Relaxed structures: In4Ga2As3Sb3

In In4Ga2As3Sb3, every Ga atom was replaced by B or Al. Each began in the structure of In4Ga2As3Sb3, and the atoms and the lattice relaxed within its symmetry.

In4Ga2As3Sb3 (P3m1), relaxed in r2SCAN (our DFT code):
{"group": "P3m1", "cell": {"a": 4.381, "c": 21.585}, "sites": [["As", "1a", 0, 0, 0.1392], ["As", "1b", "1/3", "2/3", 0.2853], ["As", "1b", "1/3", "2/3", 0.7948], ["Ga", "1b", "1/3", "2/3", 0.1709], ["Ga", "1c", "2/3", "1/3", 0.317], ["In", "1a", 0, 0, 0.017], ["In", "1a", 0, 0, 0.4912], ["In", "1b", "1/3", "2/3", 0.6728], ["In", "1c", "2/3", "1/3", 0.8347], ["Sb", "1a", 0, 0, 0.6214], ["Sb", "1c", "2/3", "1/3", 0.4402], ["Sb", "1c", "2/3", "1/3", 0.9654]]}

In4Ga2As3Sb3 (P3m1), relaxed in r2SCAN+SOC (our DFT code):
{"group": "P3m1", "cell": {"a": 4.38, "c": 21.584}, "sites": [["As", "1a", 0, 0, 0.1392], ["As", "1b", "1/3", "2/3", 0.2854], ["As", "1b", "1/3", "2/3", 0.7947], ["Ga", "1b", "1/3", "2/3", 0.171], ["Ga", "1c", "2/3", "1/3", 0.3171], ["In", "1a", 0, 0, 0.0171], ["In", "1a", 0, 0, 0.4912], ["In", "1b", "1/3", "2/3", 0.6727], ["In", "1c", "2/3", "1/3", 0.8346], ["Sb", "1a", 0, 0, 0.6214], ["Sb", "1c", "2/3", "1/3", 0.4403], ["Sb", "1c", "2/3", "1/3", 0.9654]]}

In4Ga2As3Sb3 (P3m1), relaxed in rev-vdW-DF2 (CP2K):
{"group": "P3m1", "cell": {"a": 4.444, "c": 21.88}, "sites": [["As", "1a", 0, 0, 0.1392], ["As", "1b", "1/3", "2/3", 0.2858], ["As", "1b", "1/3", "2/3", 0.7945], ["Ga", "1b", "1/3", "2/3", 0.1709], ["Ga", "1c", "2/3", "1/3", 0.3176], ["In", "1a", 0, 0, 0.0168], ["In", "1a", 0, 0, 0.4914], ["In", "1b", "1/3", "2/3", 0.6725], ["In", "1c", "2/3", "1/3", 0.8341], ["Sb", "1a", 0, 0, 0.6214], ["Sb", "1c", "2/3", "1/3", 0.4409], ["Sb", "1c", "2/3", "1/3", 0.965]]}

In4B2As3Sb3 (P3m1), unstable to distortion according to a learned potential, relaxed in r2SCAN (our DFT code):
{"group": "P3m1", "cell": {"a": 4.202, "c": 20.961}, "sites": [["As", "1a", 0, 0, 0.1589], ["As", "1b", "1/3", "2/3", 0.2827], ["As", "1b", "1/3", "2/3", 0.7934], ["B", "1b", "1/3", "2/3", 0.1853], ["B", "1c", "2/3", "1/3", 0.3093], ["In", "1a", 0, 0, 0.0343], ["In", "1a", 0, 0, 0.4769], ["In", "1b", "1/3", "2/3", 0.669], ["In", "1c", "2/3", "1/3", 0.8398], ["Sb", "1a", 0, 0, 0.6094], ["Sb", "1c", "2/3", "1/3", 0.4175], ["Sb", "1c", "2/3", "1/3", 0.9733]]}

In4B2As3Sb3 (P3m1), unstable to distortion according to a learned potential, relaxed in PBEsol (our DFT code):
{"group": "P3m1", "cell": {"a": 4.151, "c": 20.981}, "sites": [["As", "1a", 0, 0, 0.1604], ["As", "1b", "1/3", "2/3", 0.2825], ["As", "1b", "1/3", "2/3", 0.7934], ["B", "1b", "1/3", "2/3", 0.1852], ["B", "1c", "2/3", "1/3", 0.308], ["In", "1a", 0, 0, 0.0362], ["In", "1a", 0, 0, 0.4767], ["In", "1b", "1/3", "2/3", 0.6696], ["In", "1c", "2/3", "1/3", 0.8408], ["Sb", "1a", 0, 0, 0.6083], ["Sb", "1c", "2/3", "1/3", 0.4157], ["Sb", "1c", "2/3", "1/3", 0.9735]]}

In4B2As3Sb3 (P3m1), unstable to distortion according to a learned potential, relaxed in r2SCAN+SOC (our DFT code):
{"group": "P3m1", "cell": {"a": 4.2, "c": 20.962}, "sites": [["As", "1a", 0, 0, 0.1589], ["As", "1b", "1/3", "2/3", 0.2826], ["As", "1b", "1/3", "2/3", 0.7935], ["B", "1b", "1/3", "2/3", 0.1853], ["B", "1c", "2/3", "1/3", 0.3092], ["In", "1a", 0, 0, 0.0344], ["In", "1a", 0, 0, 0.4768], ["In", "1b", "1/3", "2/3", 0.6691], ["In", "1c", "2/3", "1/3", 0.8399], ["Sb", "1a", 0, 0, 0.6095], ["Sb", "1c", "2/3", "1/3", 0.4175], ["Sb", "1c", "2/3", "1/3", 0.9734]]}

In4B2As3Sb3 (P3m1), unstable to distortion according to a learned potential, relaxed in rev-vdW-DF2 (CP2K):
{"group": "P3m1", "cell": {"a": 4.234, "c": 21.322}, "sites": [["As", "1a", 0, 0, 0.1608], ["As", "1b", "1/3", "2/3", 0.2823], ["As", "1b", "1/3", "2/3", 0.7934], ["B", "1b", "1/3", "2/3", 0.1857], ["B", "1c", "2/3", "1/3", 0.3079], ["In", "1a", 0, 0, 0.0365], ["In", "1a", 0, 0, 0.476], ["In", "1b", "1/3", "2/3", 0.6691], ["In", "1c", "2/3", "1/3", 0.8404], ["Sb", "1a", 0, 0, 0.6085], ["Sb", "1c", "2/3", "1/3", 0.4156], ["Sb", "1c", "2/3", "1/3", 0.9738]]}

In4Al2As3Sb3 (P3m1), relaxed in r2SCAN (our DFT code):
{"group": "P3m1", "cell": {"a": 4.374, "c": 21.582}, "sites": [["Al", "1b", "1/3", "2/3", 0.1709], ["Al", "1c", "2/3", "1/3", 0.317], ["As", "1a", 0, 0, 0.1396], ["As", "1b", "1/3", "2/3", 0.2853], ["As", "1b", "1/3", "2/3", 0.7947], ["In", "1a", 0, 0, 0.0168], ["In", "1a", 0, 0, 0.4914], ["In", "1b", "1/3", "2/3", 0.6727], ["In", "1c", "2/3", "1/3", 0.8346], ["Sb", "1a", 0, 0, 0.6214], ["Sb", "1c", "2/3", "1/3", 0.4402], ["Sb", "1c", "2/3", "1/3", 0.9655]]}

In4Al2As3Sb3 (P3m1), relaxed in PBEsol (our DFT code):
{"group": "P3m1", "cell": {"a": 4.358, "c": 21.475}, "sites": [["Al", "1b", "1/3", "2/3", 0.1705], ["Al", "1c", "2/3", "1/3", 0.3163], ["As", "1a", 0, 0, 0.14], ["As", "1b", "1/3", "2/3", 0.2855], ["As", "1b", "1/3", "2/3", 0.795], ["In", "1a", 0, 0, 0.0171], ["In", "1a", 0, 0, 0.4913], ["In", "1b", "1/3", "2/3", 0.6728], ["In", "1c", "2/3", "1/3", 0.8347], ["Sb", "1a", 0, 0, 0.6213], ["Sb", "1c", "2/3", "1/3", 0.44], ["Sb", "1c", "2/3", "1/3", 0.9656]]}

In4Al2As3Sb3 (P3m1), relaxed in r2SCAN+SOC (our DFT code):
{"group": "P3m1", "cell": {"a": 4.373, "c": 21.581}, "sites": [["Al", "1b", "1/3", "2/3", 0.1709], ["Al", "1c", "2/3", "1/3", 0.3168], ["As", "1a", 0, 0, 0.1396], ["As", "1b", "1/3", "2/3", 0.2853], ["As", "1b", "1/3", "2/3", 0.7948], ["In", "1a", 0, 0, 0.0169], ["In", "1a", 0, 0, 0.4914], ["In", "1b", "1/3", "2/3", 0.6727], ["In", "1c", "2/3", "1/3", 0.8346], ["Sb", "1a", 0, 0, 0.6214], ["Sb", "1c", "2/3", "1/3", 0.4401], ["Sb", "1c", "2/3", "1/3", 0.9655]]}

In4Al2As3Sb3 (P3m1), relaxed in rev-vdW-DF2 (CP2K):
{"group": "P3m1", "cell": {"a": 4.426, "c": 21.844}, "sites": [["Al", "1b", "1/3", "2/3", 0.171], ["Al", "1c", "2/3", "1/3", 0.3164], ["As", "1a", 0, 0, 0.1405], ["As", "1b", "1/3", "2/3", 0.2854], ["As", "1b", "1/3", "2/3", 0.7947], ["In", "1a", 0, 0, 0.0175], ["In", "1a", 0, 0, 0.4909], ["In", "1b", "1/3", "2/3", 0.6726], ["In", "1c", "2/3", "1/3", 0.8347], ["Sb", "1a", 0, 0, 0.621], ["Sb", "1c", "2/3", "1/3", 0.4395], ["Sb", "1c", "2/3", "1/3", 0.9658]]}

In4Al2As3Sb3 (P3m1), held on the lattice of In4Ga2As3Sb3, relaxed in r2SCAN (our DFT code):
{"group": "P3m1", "cell": {"a": 4.383, "c": 21.57}, "sites": [["Al", "1b", "1/3", "2/3", 0.1708], ["Al", "1c", "2/3", "1/3", 0.317], ["As", "1a", 0, 0, 0.1396], ["As", "1b", "1/3", "2/3", 0.2853], ["As", "1b", "1/3", "2/3", 0.7948], ["In", "1a", 0, 0, 0.0167], ["In", "1a", 0, 0, 0.4913], ["In", "1b", "1/3", "2/3", 0.6725], ["In", "1c", "2/3", "1/3", 0.8345], ["Sb", "1a", 0, 0, 0.6215], ["Sb", "1c", "2/3", "1/3", 0.4403], ["Sb", "1c", "2/3", "1/3", 0.9655]]}

In4Al2As3Sb3 (P3m1), held on the lattice of In4Ga2As3Sb3, relaxed in PBEsol (our DFT code):
{"group": "P3m1", "cell": {"a": 4.363, "c": 21.472}, "sites": [["Al", "1b", "1/3", "2/3", 0.1705], ["Al", "1c", "2/3", "1/3", 0.3163], ["As", "1a", 0, 0, 0.14], ["As", "1b", "1/3", "2/3", 0.2855], ["As", "1b", "1/3", "2/3", 0.795], ["In", "1a", 0, 0, 0.017], ["In", "1a", 0, 0, 0.4913], ["In", "1b", "1/3", "2/3", 0.6727], ["In", "1c", "2/3", "1/3", 0.8347], ["Sb", "1a", 0, 0, 0.6213], ["Sb", "1c", "2/3", "1/3", 0.4401], ["Sb", "1c", "2/3", "1/3", 0.9656]]}

In4Al2As3Sb3 (P3m1), held on the lattice of In4Ga2As3Sb3, relaxed in r2SCAN+SOC (our DFT code):
{"group": "P3m1", "cell": {"a": 4.382, "c": 21.569}, "sites": [["Al", "1b", "1/3", "2/3", 0.1708], ["Al", "1c", "2/3", "1/3", 0.3169], ["As", "1a", 0, 0, 0.1396], ["As", "1b", "1/3", "2/3", 0.2853], ["As", "1b", "1/3", "2/3", 0.7948], ["In", "1a", 0, 0, 0.0167], ["In", "1a", 0, 0, 0.4913], ["In", "1b", "1/3", "2/3", 0.6726], ["In", "1c", "2/3", "1/3", 0.8346], ["Sb", "1a", 0, 0, 0.6215], ["Sb", "1c", "2/3", "1/3", 0.4403], ["Sb", "1c", "2/3", "1/3", 0.9655]]}

In4Al2As3Sb3 (P3m1), held on the lattice of In4Ga2As3Sb3, relaxed in rev-vdW-DF2 (CP2K):
{"group": "P3m1", "cell": {"a": 4.445, "c": 21.862}, "sites": [["Al", "1b", "1/3", "2/3", 0.171], ["Al", "1c", "2/3", "1/3", 0.3165], ["As", "1a", 0, 0, 0.1405], ["As", "1b", "1/3", "2/3", 0.2854], ["As", "1b", "1/3", "2/3", 0.7947], ["In", "1a", 0, 0, 0.0173], ["In", "1a", 0, 0, 0.4908], ["In", "1b", "1/3", "2/3", 0.6724], ["In", "1c", "2/3", "1/3", 0.8346], ["Sb", "1a", 0, 0, 0.6212], ["Sb", "1c", "2/3", "1/3", 0.4398], ["Sb", "1c", "2/3", "1/3", 0.9659]]}
